Mg2LaYSc2Pt4 (C222)

Mg2LaYSc2Pt4 was derived from MgLaScPt2 (I-4m2) by replacing 50% of the La by Y in an ordered pattern.

How was it computed?
Our DFT code relaxed the cell in r2SCAN, with our DFT code's soft PAW datasets, plane waves to 500 eV, Gaussian smearing of 0.1 eV. A copy was also relaxed with the hybrid HSE06 (our DFT code), PBEsol (our DFT code) and the machine-learned potential PET-MAD-S 1.6.

Computing times, on virtual CPUs of a shared Intel Xeon server
Method | k-points | One run
r2SCAN (our DFT code) | 5×5×5 | 3.3 min on 1 CPU
PBEsol (our DFT code) | 5×5×5 | 1.8 min on 1 CPU
r2SCAN+SOC (our DFT code) | 5×5×5 | 2.5 min on 4 CPUs
HSE12s (our DFT code) | 5×5×5 | 3.2 min on 6 CPUs
HSE06 (our DFT code) | 5×5×5 | 2.1 min on 8 CPUs
PET-MAD-S 1.6 | n/a | 1.1 s on 1 CPU
One run is the wall time to compute the 10-atom cell from scratch, at fixed geometry with those k-points, plus any analysis of its bands, orbitals and charges, which differs between methods.

HSE06 tends to make a metal's bands too wide and its moments too large, so a GGA is often nearer to measurement. The density of states is a broadened average over interpolated bands, and can be 20% or more from the value at the Fermi level itself.

What does the calculation predict?
Property | Method and value
Formation energy (eV/atom) | r2SCAN gives −1.047, HSE06 gives −1.076, PBEsol gives −0.920, PET-MAD-S 1.6 gives −1.063
Volume per atom (Å³) | r2SCAN gives 21.34, HSE06 gives 21.39, PBEsol gives 20.82, PET-MAD-S 1.6 gives 21.26
Bulk modulus (GPa) | PBEsol gives 101, PET-MAD-S 1.6 gives 92
Density of states within 0.4 eV of E_F (states/eV per atom) | r2SCAN gives 0.67, HSE06 gives 0.55, PBEsol gives 0.70

It has no band gap in r2SCAN. It has none in HSE12s or HSE06 either. VdW-DF2 in the program VASP disagrees on the volume per atom, giving 23.01 Å³.

What is known of its stability?
At 0 K, r2SCAN finds no imaginary vibration at the zone centre.

Where are the atoms?
The crystal is orthorhombic (C222). Its primitive cell in extended XYZ format, in Å:
10
Lattice="4.1706 4.1706 0 4.174 -4.174 0 -2.0853 -2.0853 -6.1283" pbc="T T T"
Mg 2.086 -4.172 -3.064
Mg 2.088 -0.002 -3.064
Sc 4.192 -2.107 -3.064
Sc -0.018 -2.067 -3.064
Y 0 0 0
La 4.172 -0.002 0
Pt 2.087 -2.087 -1.356
Pt 2.085 2.085 -1.351
Pt 0 0 -4.777
Pt 4.172 -0.002 -4.772